Monoclinic Sr3Au4Cu2 from first principles

The starting structure is a calculated one from the Alexandria database (agm005606165).

Our DFT code relaxed the cell in r2SCAN, with our DFT code's soft PAW datasets, plane waves to 500 eV, Gaussian smearing of 0.1 eV. A copy was also relaxed with PBEsol (our DFT code), r2SCAN+D3(BJ)-ATM+SOC (our DFT code) and the machine-learned potential PET-OMat-S.

Computing times, on virtual CPUs of a shared AMD EPYC server
Method | k-points | One run
r2SCAN (our DFT code) | 8×8×4 | 2 min on 1 CPU
r2SCAN (VASP) | 8×8×4 | not given
PBEsol (our DFT code) | 8×8×4 | 78 s on 1 CPU
r2SCAN+D3(BJ)-ATM+SOC (our DFT code) | 8×8×4 | 1.9 min on 4 CPUs
HSE06 (our DFT code) | 8×8×4 | 79 s on 12 CPUs
HSE12s (our DFT code) | 8×8×4 | 82 s on 12 CPUs
PET-OMat-S | n/a | under 1 s on 1 CPU
One run is the wall time to compute the 9-atom cell from scratch, at fixed geometry with those k-points, plus any analysis of its bands, orbitals and charges, which differs between methods.

The density of states is a broadened average over interpolated bands, and can be 20% or more from the value at the Fermi level itself. The k-mesh alone can make changes of about 3% in the density of states, so its trend here is hardly resolved.

The crystal is monoclinic (C2/m). Its primitive cell in extended XYZ format, in Å:
9
Lattice="5.6808 -2.2672 0.064 5.6808 2.2672 0.064 -2.6825 0 8.4829" pbc="T T T"
Cu 2.507 0 6.125
Cu 6.172 0 2.486
Sr 0 0 0
Sr 2.911 0 2.864
Sr 5.768 0 5.747
Au -0.332 0 3.253
Au 9.011 0 5.358
Au 0.739 0 7.944
Au 7.94 0 0.667

Property | r2SCAN | PBEsol | r2SCAN+D3(BJ)-ATM+SOC | PET-OMat-S
Formation energy (eV/atom) | −0.600 | −0.504 | −0.582 | −0.576
Volume per atom (Å³) | 24.37 | 23.56 | 23.84 | 24.96
Bulk modulus (GPa) | n/a | 59 | n/a | 49
Density of states at E_F (states/eV per atom) | 0.36 | 0.38 | 0.38 | n/a
Shear modulus (GPa) | n/a | 22 | n/a | 20
Debye temperature from elasticity (K) | n/a | 180 | n/a | 172
Highest phonon at Γ (cm⁻¹) | n/a | 186 | n/a | 172

It has no band gap in r2SCAN. It has none in HSE06 or HSE12s either.

At 0 K, PBEsol finds no imaginary vibration at the zone centre.